Relaxed structures: Au3Cu

The amount of Pt in Au3Cu was varied, by putting it in place of one Cu atom in cells of 32 and 16 atoms. In each cell the atoms and the lattice relaxed.

Au3Cu (Cmmm), relaxed in PBEsol (GPAW):
{"group": "Cmmm", "cell": {"a": 5.716, "b": 11.306, "c": 3.956}, "sites": [["Au", "4f", 0.25, 0.25, 0.5], ["Au", "4h", 0.2396, 0, 0.5], ["Au", "4i", 0, 0.3714, 0], ["Cu", "4i", 0, 0.1211, 0]]}

Pt substituting for Cu in Au3Cu (Cmmm), 12.5% Pt, relaxed in PBEsol (GPAW):
{"group": "Fmm2", "cell": {"a": 7.919, "b": 11.427, "c": 22.738}, "sites": [["Au", "4a", 0, 0, 0.1866], ["Au", "4a", 0, 0, 0.3147], ["Au", "4a", 0, 0, 0.687], ["Au", "4a", 0, 0, 0.8139], ["Au", "8c", 0, 0.249, 0.4354], ["Au", "8c", 0, 0.2493, 0.0642], ["Au", "16e", 0.2442, 0.1208, 0.9991], ["Au", "16e", 0.2483, 0.1257, 0.1258], ["Au", "16e", 0.2499, 0.1304, 0.2503], ["Au", "16e", 0.2499, 0.1252, 0.8747], ["Cu", "4a", 0, 0, 0.0616], ["Cu", "4a", 0, 0, 0.4396], ["Cu", "4a", 0, 0, 0.9378], ["Cu", "8c", 0, 0.2491, 0.1895], ["Cu", "8c", 0, 0.2498, 0.3106], ["Pt", "4a", 0, 0, 0.5598]]}

Pt substituting for Cu in Au3Cu (Cmmm), 25% Pt, relaxed in PBEsol (GPAW):
16
Lattice="2.8704 -5.6895 0 5.7424 0.0008 3.9583 -5.7424 -0.0008 3.9583" pbc="T T T"
Au 1.485 -5.676 1.931
Au 4.252 -5.677 1.927
Au 1.442 -2.855 1.962
Au 4.302 -2.852 1.996
Cu -2.88 -4.275 3.958
Cu 2.882 -4.318 3.958
Au 0.013 -4.246 3.958
Au 5.726 -4.244 3.958
Au -2.872 -1.456 3.958
Au 2.873 -1.47 3.958
Pt 0.003 -1.359 3.958
Cu 5.739 -1.405 3.958
Au 4.302 -2.852 5.921
Au 1.485 -5.676 5.985
Au 4.252 -5.677 5.99
Au 1.442 -2.855 5.955
